Relaxed structures: MoPBr

Sheets with different numbers of (0001) layers were taken from layered MoPBr, stacked as in the bulk. Each sheet stands free in vacuum, and its atoms and in-plane lattice relaxed.

A sheet of MoPBr (P63mc), 3 layers, relaxed in PBE+D3(BJ) (VASP):
9
Lattice="3.2173 0 0 -1.6086 2.7862 0 0 0 28.7083" pbc="T T F"
P 1.609 0.929 6.471
Mo 0 1.857 8.04
Br 1.609 0.929 9.874
P 0 1.857 12.646
Mo 1.609 0.929 14.218
Br 0 1.857 16.046
P 1.609 0.929 18.834
Mo 0 1.857 20.406
Br 1.609 0.929 22.27

A sheet of MoPBr (P63mc), 4 layers, relaxed in PBE+D3(BJ) (VASP):
12
Lattice="3.2151 0 0 -1.6075 2.7844 0 0 0 34.8604" pbc="T T F"
P 1.608 0.928 6.479
Mo 0 1.856 8.049
Br 1.608 0.928 9.883
P 0 1.856 12.65
Mo 1.608 0.928 14.221
Br 0 1.856 16.049
P 1.608 0.928 18.802
Mo 0 1.856 20.371
Br 1.608 0.928 22.203
P 0 1.856 24.979
Mo 1.608 0.928 26.548
Br 0 1.856 28.416
